Nb3AsP2 (P-6m2)

This crystal was built from Ta3AsP2 (P-6m2; itself made from TaP by substitution) by replacing Ta by Nb.

Method
We optimised the atoms and lattice with plane-wave r2SCAN in our DFT code, keeping the symmetry. For comparison we relaxed it with the hybrid HSE06 (our DFT code).

Computing times, on virtual CPUs of a shared AMD EPYC server
Method | k-points | One run
r2SCAN (our DFT code) | 12×12×4 | 54 s on 1 CPU
r2SCAN+SOC (our DFT code) | 12×12×4 | 85 s on 1 CPU
mBEEF (VASP) | 12×12×4 | not given
HSE06 (our DFT code) | 10×10×3 | 37 s on 4 CPUs
One run is the wall time to compute the 6-atom cell from scratch, at fixed geometry with those k-points, plus any analysis of its bands, orbitals and charges, which differs between methods.

The formation energy's elemental references include orthorhombic P. The plasma energy is the unscreened one, from the bands' slopes on the Fermi surface, which was sampled on a fine grid of its own, and not on the k-mesh. It is not the plasmon's energy, which is shifted by transitions between bands. Among metals that have been measured, Drude fits to optical data mostly come within 10% of such values for simple and noble metals. They are up to about 40% lower for transition metals and their compounds, and lower still for strongly correlated ones. The mean over directions is a root mean square. The product ρλ of resistivity and mean free path follows from the Fermi surface alone, which was sampled on a fine grid of its own, and not on the k-mesh. It assumes one mean free path λ for all electrons, and gives neither ρ nor λ by itself. The smaller it is, the less resistivity a thin film's or wire's surfaces add. As a guide to real films it is rough: among metals that have been measured, fits to resistivity against thickness match it for some, and are larger for most, at times tenfold. The mean over directions is a harmonic one, and can be far from the value in any one direction: here the values in the basal plane and along c differ by a factor of up to 1.7. HSE06 tends to make a metal's bands too wide and its moments too large, so a GGA is often nearer to measurement.

Structure
The crystal is hexagonal (P-6m2). Its primitive cell in JSON:
{"lattice_angstrom": [[3.3629, 0.0, 0.0], [-1.6814, 2.9123, 0.0], [0.0, 0.0, 10.1249]], "species": ["P", "P", "As", "Nb", "Nb", "Nb"], "fractional": [[0.0, 0.0, 0.1637], [0.0, 0.0, 0.8363], [0.0, 0.0, 0.5], [0.6667, 0.3333, 0.0], [0.6667, 0.3333, 0.3253], [0.6667, 0.3333, 0.6747]]}

Stability
At 0 K, r2SCAN finds no imaginary vibration in a supercell of 300 atoms.

Properties
Property | Method and value
Formation energy (eV/atom) | r2SCAN gives −0.997, HSE06 gives −1.071
Volume per atom (Å³) | r2SCAN gives 16.53, HSE06 gives 16.20
Drude plasma energy (mean over directions), in eV | r2SCAN gives 2.11
Resistivity times mean free path, ρλ (mean over directions), in 10⁻¹⁶ Ω m² | r2SCAN gives 46.4

It has no band gap in r2SCAN, and the states at the Fermi level are mainly Nb d. It has none in HSE06 either.